Relaxed structures: Na2MgPb

In Na2MgPb, every Na atom was replaced by Li or La. Each began in the structure of Na2MgPb, and the atoms and the lattice relaxed within its symmetry.

Na2MgPb (P63/mmc), relaxed in PBEsol (VASP):
{"group": "P6_3/mmc", "cell": {"a": 5.091, "c": 10.087}, "sites": [["Mg", "2b", 0, 0, 0.25], ["Na", "4f", "1/3", "2/3", 0.5796], ["Pb", "2c", "1/3", "2/3", 0.25]]}
